Relaxed structures: TaNb3AsP3

Hydrostatic pressure was applied to TaNb3AsP3. The atoms and the lattice relaxed at each pressure.

TaNb3AsP3 (Cm), at 5 GPa, relaxed in r2SCAN (VASP):
{"group": "Cm", "cell": {"a": 11.861, "b": 3.33, "c": 6.707, "beta": 106.38}, "sites": [["As", "2a", 0.081, 0, 0.0405], ["Nb", "2a", 0.2516, 0, 0.3792], ["Nb", "2a", 0.2525, 0, 0.8726], ["Nb", "2a", 0.4983, 0, 0.7405], ["P", "2a", 0.0843, 0, 0.5419], ["P", "2a", 0.3323, 0.5, 0.1668], ["P", "2a", 0.3329, 0.5, 0.6655], ["Ta", "2a", 0.4976, 0, 0.2583]]}

TaNb3AsP3 (Cm), at 5 GPa, relaxed in PBEsol (VASP):
{"group": "Cm", "cell": {"a": 11.711, "b": 3.314, "c": 6.68, "beta": 106.53}, "sites": [["As", "2a", 0.0806, 0, 0.04], ["Nb", "2a", 0.2519, 0, 0.3793], ["Nb", "2a", 0.253, 0, 0.8729], ["Nb", "2a", 0.4988, 0, 0.7405], ["P", "2a", 0.0843, 0, 0.5423], ["P", "2a", 0.3314, 0.5, 0.1664], ["P", "2a", 0.3327, 0.5, 0.6652], ["Ta", "2a", 0.4979, 0, 0.2587]]}

TaNb3AsP3 (Cm), at 10 GPa, relaxed in r2SCAN (VASP):
{"group": "Cm", "cell": {"a": 11.743, "b": 3.309, "c": 6.668, "beta": 106.45}, "sites": [["As", "2a", 0.0808, 0, 0.0403], ["Nb", "2a", 0.2517, 0, 0.3791], ["Nb", "2a", 0.2526, 0, 0.8727], ["Nb", "2a", 0.4985, 0, 0.7407], ["P", "2a", 0.0843, 0, 0.542], ["P", "2a", 0.332, 0.5, 0.1666], ["P", "2a", 0.3328, 0.5, 0.6654], ["Ta", "2a", 0.4978, 0, 0.2584]]}

TaNb3AsP3 (Cm), at 10 GPa, relaxed in PBEsol (VASP):
{"group": "Cm", "cell": {"a": 11.594, "b": 3.294, "c": 6.644, "beta": 106.61}, "sites": [["As", "2a", 0.0804, 0, 0.0398], ["Nb", "2a", 0.252, 0, 0.3793], ["Nb", "2a", 0.2532, 0, 0.8731], ["Nb", "2a", 0.4991, 0, 0.7406], ["P", "2a", 0.0843, 0, 0.5424], ["P", "2a", 0.3311, 0.5, 0.1662], ["P", "2a", 0.3325, 0.5, 0.6651], ["Ta", "2a", 0.4981, 0, 0.2588]]}

TaNb3AsP3 (Cm), at 15 GPa, relaxed in r2SCAN (VASP):
{"group": "Cm", "cell": {"a": 11.634, "b": 3.29, "c": 6.634, "beta": 106.52}, "sites": [["As", "2a", 0.0806, 0, 0.0401], ["Nb", "2a", 0.2517, 0, 0.3791], ["Nb", "2a", 0.2528, 0, 0.8729], ["Nb", "2a", 0.4988, 0, 0.7408], ["P", "2a", 0.0843, 0, 0.5421], ["P", "2a", 0.3317, 0.5, 0.1664], ["P", "2a", 0.3327, 0.5, 0.6653], ["Ta", "2a", 0.498, 0, 0.2585]]}

TaNb3AsP3 (Cm), at 15 GPa, relaxed in PBEsol (VASP):
{"group": "Cm", "cell": {"a": 11.488, "b": 3.275, "c": 6.612, "beta": 106.68}, "sites": [["As", "2a", 0.0802, 0, 0.0397], ["Nb", "2a", 0.252, 0, 0.3792], ["Nb", "2a", 0.2534, 0, 0.8732], ["Nb", "2a", 0.4993, 0, 0.7408], ["P", "2a", 0.0843, 0, 0.5424], ["P", "2a", 0.3307, 0.5, 0.166], ["P", "2a", 0.3323, 0.5, 0.665], ["Ta", "2a", 0.4983, 0, 0.2589]]}

TaNb3AsP3 (Cm), at 20 GPa, relaxed in r2SCAN (VASP):
{"group": "Cm", "cell": {"a": 11.532, "b": 3.272, "c": 6.602, "beta": 106.59}, "sites": [["As", "2a", 0.0805, 0, 0.04], ["Nb", "2a", 0.2518, 0, 0.3791], ["Nb", "2a", 0.253, 0, 0.8731], ["Nb", "2a", 0.499, 0, 0.7409], ["P", "2a", 0.0843, 0, 0.5422], ["P", "2a", 0.3313, 0.5, 0.1663], ["P", "2a", 0.3325, 0.5, 0.6652], ["Ta", "2a", 0.4981, 0, 0.2586]]}

TaNb3AsP3 (Cm), at 20 GPa, relaxed in PBEsol (VASP):
{"group": "Cm", "cell": {"a": 11.39, "b": 3.258, "c": 6.582, "beta": 106.75}, "sites": [["As", "2a", 0.08, 0, 0.0395], ["Nb", "2a", 0.2522, 0, 0.3792], ["Nb", "2a", 0.2535, 0, 0.8734], ["Nb", "2a", 0.4996, 0, 0.7409], ["P", "2a", 0.0843, 0, 0.5425], ["P", "2a", 0.3304, 0.5, 0.1659], ["P", "2a", 0.3322, 0.5, 0.6649], ["Ta", "2a", 0.4985, 0, 0.2591]]}
